WPO5 (C2/c)

The starting structure is a calculated one from the Alexandria database (agm003215322).

How was it computed?
The geometry is from r2SCAN (our DFT code, 500 eV cutoff) under symmetry constraints. Values from the hybrid HSE06 (our DFT code) and the machine-learned potential PET-MAD-S 1.6 follow a separate relaxation.

Computing times, on virtual CPUs of a shared AMD EPYC server
Method | k-points | One run
r2SCAN (our DFT code) | 7×7×5 | 76 s on 1 CPU
r2SCAN (VASP) | 7×7×5 | not given
r2SCAN (our DFT code, second run) | 7×7×5 | 52 s on 1 CPU
HSE06 (our DFT code) | 7×7×5 | 77 s on 6 CPUs
PET-MAD-S 1.6 | n/a | under 1 s on 1 CPU
One run is the wall time to compute the 14-atom cell from scratch, at fixed geometry with those k-points, plus any analysis of its bands, orbitals and charges, which differs between methods.

The formation energy's elemental references include orthorhombic P. HSE06 tends to make a metal's bands too wide and its moments too large, so a GGA is often nearer to measurement. The density of states is a broadened average over interpolated bands, and can be 20% or more from the value at the Fermi level itself.

Where are the atoms?
data_WPO5
_symmetry_space_group_name_H-M 'C2/c'
_symmetry_Int_Tables_number 15
_cell_length_a 7.128
_cell_length_b 7.846
_cell_length_c 7.268
_cell_angle_alpha 90
_cell_angle_beta 117.4
_cell_angle_gamma 90
loop_
_atom_site_label
_atom_site_fract_x
_atom_site_fract_y
_atom_site_fract_z
O1 0 0.0633 0.25
O2 0.0456 0.2363 0.6022
O3 0.3111 0.0365 0.1227
P1 0 0.6496 0.25
W1 0 0 0

What does the calculation predict?
Formation energy (eV/atom): r2SCAN gives −2.244, HSE06 gives −2.094
Volume per atom (Å³): r2SCAN gives 12.89, HSE06 gives 12.87, PET-MAD-S 1.6 gives 12.34
Bulk modulus (GPa): PET-MAD-S 1.6 gives 76
Density of states within 0.4 eV of E_F (states/eV per atom): r2SCAN gives 0.40, HSE06 gives 0.25

It has no band gap in r2SCAN, and the states at the Fermi level are mainly W d. It has none in HSE06 either.

What has been measured?
A sample of this composition has been made, with a cell that fits Pnma (Minelli et al., 2026).

What is known of its stability?
At 0 K, PET-MAD-S 1.6 finds no imaginary vibration in a supercell of 56 atoms.